Computed properties of ScZrRuCo (P4mm)

The starting structure is a calculated one from the Alexandria database (agm005182282).

The geometry is from PBEsol (our DFT code, 420 eV cutoff) under symmetry constraints. Single-point runs followed with the hybrid HSE06 (our DFT code) and r2SCAN (VASP). Values from the machine-learned potential MACE-MPA-0 follow a separate relaxation.

Computing times, on virtual CPUs of a shared AMD EPYC server
Method | k-points | One run
PBEsol (our DFT code) | 11×11×6 | 57 s on 1 CPU
r2SCAN (VASP) | 11×11×6 | not given
mBEEF (VASP) | 11×11×6 | not given
HSE06 (our DFT code) | 10×10×6 | 2.1 min on 6 CPUs
MACE-MPA-0 | n/a | under 1 s on 1 CPU
PBEsol+DMFT (w2dynamics) | 12×12×6 | not given
One run is the wall time to compute the 4-atom cell from scratch, at fixed geometry with those k-points, plus any analysis of its bands, orbitals and charges, which differs between methods. DMFT's k-points and times are for primitive cells, which can have fewer atoms, and one run covers its bands and all the iterations of its loop.

The Fermi velocity is from interpolated bands, which at times puts it 10 to 20% too low. HSE06 tends to make a metal's bands too wide and its moments too large, so a GGA is often nearer to measurement. The density of states is a broadened average over interpolated bands, and can be 20% or more from the value at the Fermi level itself. The spins were started parallel, and another order may lie lower.

The crystal is tetragonal (P4mm). Its primitive cell in POSCAR format:
ScZrRuCo
1.0
0 -3.1777 0
-3.1777 0 0
0 0 -6.2567
Sc Co Zr Ru
1 1 1 1
Direct
0 0 0.0003
0.5 0.5 0.7473
0 0 0.5088
0.5 0.5 0.2563

Property | Method and value
Formation energy (eV/atom) | PBEsol gives −0.499, MACE-MPA-0 gives −0.504
Spin moment per atom (μB) | PBEsol gives 0.04, HSE06 gives 0.10, r2SCAN gives 0.11
Volume per atom (Å³) | PBEsol gives 15.79, MACE-MPA-0 gives 16.52
Bulk modulus (GPa) | PBEsol gives 158, MACE-MPA-0 gives 141
Density of states at E_F (states/eV per atom) | PBEsol gives 0.44, HSE06 gives 0.34, r2SCAN gives 0.38
Shear modulus (GPa) | PBEsol gives 70, MACE-MPA-0 gives 65
Debye temperature from elasticity (K) | PBEsol gives 397, MACE-MPA-0 gives 385
Highest phonon at Γ (cm⁻¹) | PBEsol gives 306, MACE-MPA-0 gives 264
Mean Fermi velocity (10⁵ m/s) | PBEsol gives 3.4, r2SCAN gives 4.6

It has no band gap in PBEsol. It has none in HSE06 either. With 15×15×8 k-points in place of 11×11×6, PBEsol gives a spin moment per atom of 0.00 μB. Dynamical mean-field theory (PBEsol+DMFT in w2dynamics; U = 7.3 eV and J = 0.88 eV on Co d; U = 4.7 eV and J = 0.62 eV on Ru d) describes the paramagnet at 600 K. Such results depend on U and J. The paramagnet is a Fermi liquid. It has a mass enhancement of 1.3 and no large unscreened d moment.

At 0 K, PBEsol finds no imaginary vibration at the zone centre.